Relaxed structures: CsKSe

In CsKSe, every Se atom was replaced by S or Te. Each began in the structure of CsKSe, and the atoms and the lattice relaxed within its symmetry.

CsKTe (F-43m), held on the lattice of CsKSe, relaxed in PBEsol (VASP):
{"group": "F-43m", "cell": {"a": 8.02}, "sites": [["Cs", "4c", 0.25, 0.25, 0.25], ["K", "4d", 0.25, 0.25, 0.75], ["Te", "4a", 0, 0, 0]]}
